Relaxed structures: YSc4GaN6

Hydrostatic pressure was applied to YSc4GaN6. The atoms and the lattice relaxed at each pressure.

YSc4GaN6 (P4mm), at 3 GPa, relaxed in PBEsol (VASP):
{"group": "P4mm", "cell": {"a": 3.175, "c": 13.589}, "sites": [["Ga", "1b", 0.5, 0.5, 0.8506], ["N", "1a", 0, 0, 0.1637], ["N", "1a", 0, 0, 0.4896], ["N", "1a", 0, 0, 0.8428], ["N", "1b", 0.5, 0.5, 0.327], ["N", "1b", 0.5, 0.5, 0.6554], ["N", "1b", 0.5, 0.5, 0.9997], ["Sc", "1a", 0, 0, 0.0042], ["Sc", "1a", 0, 0, 0.3316], ["Sc", "1b", 0.5, 0.5, 0.1684], ["Sc", "1b", 0.5, 0.5, 0.4945], ["Y", "1a", 0, 0, 0.6725]]}

YSc4GaN6 (P4mm), at 6 GPa, relaxed in PBEsol (VASP):
{"group": "P4mm", "cell": {"a": 3.161, "c": 13.509}, "sites": [["Ga", "1b", 0.5, 0.5, 0.8496], ["N", "1a", 0, 0, 0.1639], ["N", "1a", 0, 0, 0.4902], ["N", "1a", 0, 0, 0.8426], ["N", "1b", 0.5, 0.5, 0.3273], ["N", "1b", 0.5, 0.5, 0.6562], ["N", "1b", 0.5, 0.5, 0.9995], ["Sc", "1a", 0, 0, 0.0039], ["Sc", "1a", 0, 0, 0.3314], ["Sc", "1b", 0.5, 0.5, 0.1681], ["Sc", "1b", 0.5, 0.5, 0.4946], ["Y", "1a", 0, 0, 0.6726]]}

YSc4GaN6 (P4mm), at 9 GPa, relaxed in PBEsol (VASP):
{"group": "P4mm", "cell": {"a": 3.148, "c": 13.437}, "sites": [["Ga", "1b", 0.5, 0.5, 0.8487], ["N", "1a", 0, 0, 0.164], ["N", "1a", 0, 0, 0.4906], ["N", "1a", 0, 0, 0.8425], ["N", "1b", 0.5, 0.5, 0.3276], ["N", "1b", 0.5, 0.5, 0.6569], ["N", "1b", 0.5, 0.5, 0.9993], ["Sc", "1a", 0, 0, 0.0037], ["Sc", "1a", 0, 0, 0.3314], ["Sc", "1b", 0.5, 0.5, 0.1678], ["Sc", "1b", 0.5, 0.5, 0.4947], ["Y", "1a", 0, 0, 0.6727]]}
